Relaxed structures: SrMg2P2O8

In SrMg2P2O8, every P atom was replaced by As or Sb. Each began in the structure of SrMg2P2O8, and the atoms and the lattice relaxed within its symmetry.

SrMg2P2O8 (R-3), relaxed in r2SCAN+D3(BJ) (our DFT code):
{"group": "R-3", "cell": {"a": 4.81, "c": 21.449}, "sites": [["Mg", "6c", 0, 0, 0.1727], ["O", "6c", 0, 0, 0.3503], ["O", "18f", 0.0182, 0.3137, 0.5551], ["P", "6c", 0, 0, 0.4205], ["Sr", "3a", 0, 0, 0]]}

SrMg2P2O8 (R-3), relaxed in PBEsol+D3(BJ) (SIESTA):
{"group": "R-3", "cell": {"a": 4.837, "c": 20.719}, "sites": [["Mg", "6c", 0, 0, 0.1758], ["O", "6c", 0, 0, 0.3444], ["O", "18f", 0.0137, 0.6403, 0.2234], ["P", "6c", 0, 0, 0.4179], ["Sr", "3a", 0, 0, 0]]}

SrMg2As2O8 (R-3), relaxed in r2SCAN+D3(BJ) (our DFT code):
{"group": "R-3", "cell": {"a": 4.972, "c": 21.614}, "sites": [["As", "6c", 0, 0, 0.4197], ["Mg", "6c", 0, 0, 0.1727], ["O", "6c", 0, 0, 0.3432], ["O", "18f", 0.0001, 0.6476, 0.7788], ["Sr", "3a", 0, 0, 0]]}

SrMg2As2O8 (R-3), relaxed in PBEsol+D3(BJ) (SIESTA):
{"group": "R-3", "cell": {"a": 5.016, "c": 20.89}, "sites": [["As", "6c", 0, 0, 0.4172], ["Mg", "6c", 0, 0, 0.1759], ["O", "6c", 0, 0, 0.3367], ["O", "18f", 0.0096, 0.648, 0.777], ["Sr", "3a", 0, 0, 0]]}

SrMg2Sb2O8 (R-3), unstable to distortion according to a learned potential, relaxed in r2SCAN+D3(BJ) (our DFT code):
{"group": "R-3", "cell": {"a": 5.167, "c": 22.003}, "sites": [["Mg", "6c", 0, 0, 0.1722], ["O", "6c", 0, 0, 0.3349], ["O", "18f", 0.0028, 0.3143, 0.8867], ["Sb", "6c", 0, 0, 0.4188], ["Sr", "3a", 0, 0, 0]]}

SrMg2Sb2O8 (R-3), unstable to distortion according to a learned potential, relaxed in PBEsol+D3(BJ) (SIESTA):
{"group": "R-3", "cell": {"a": 5.207, "c": 21.278}, "sites": [["Mg", "6c", 0, 0, 0.1751], ["O", "6c", 0, 0, 0.3282], ["O", "18f", 0.004, 0.698, 0.8886], ["Sb", "6c", 0, 0, 0.4165], ["Sr", "3a", 0, 0, 0]]}

SrMg2Sb2O8 (R-3), held on the lattice of SrMg2P2O8, relaxed in r2SCAN (our DFT code):
{"group": "R-3", "cell": {"a": 4.823, "c": 21.783}, "sites": [["Mg", "6c", 0, 0, 0.1709], ["O", "6c", 0, 0, 0.3303], ["O", "18f", 0.015, 0.3674, 0.5558], ["Sb", "6c", 0, 0, 0.4148], ["Sr", "3a", 0, 0, 0]]}

SrMg2Sb2O8 (R-3), held on the lattice of SrMg2P2O8, relaxed in PBEsol (our DFT code):
{"group": "R-3", "cell": {"a": 4.831, "c": 21.63}, "sites": [["Mg", "6c", 0, 0, 0.1714], ["O", "6c", 0, 0, 0.3287], ["O", "18f", 0.017, 0.3704, 0.5565], ["Sb", "6c", 0, 0, 0.4142], ["Sr", "3a", 0, 0, 0]]}

SrMg2Sb2O8 (R-3), held on the lattice of SrMg2P2O8, relaxed in r2SCAN+D3(BJ) (our DFT code):
{"group": "R-3", "cell": {"a": 4.81, "c": 21.449}, "sites": [["Mg", "6c", 0, 0, 0.1713], ["O", "6c", 0, 0, 0.3284], ["O", "18f", 0.0163, 0.3684, 0.5562], ["Sb", "6c", 0, 0, 0.4141], ["Sr", "3a", 0, 0, 0]]}

SrMg2Sb2O8 (R-3), held on the lattice of SrMg2P2O8, relaxed in PBEsol+D3(BJ) (SIESTA):
{"group": "R-3", "cell": {"a": 4.837, "c": 20.725}, "sites": [["Mg", "6c", 0, 0, 0.1737], ["O", "6c", 0, 0, 0.3227], ["O", "18f", 0.0209, 0.7115, 0.891], ["Sb", "6c", 0, 0, 0.4127], ["Sr", "3a", 0, 0, 0]]}
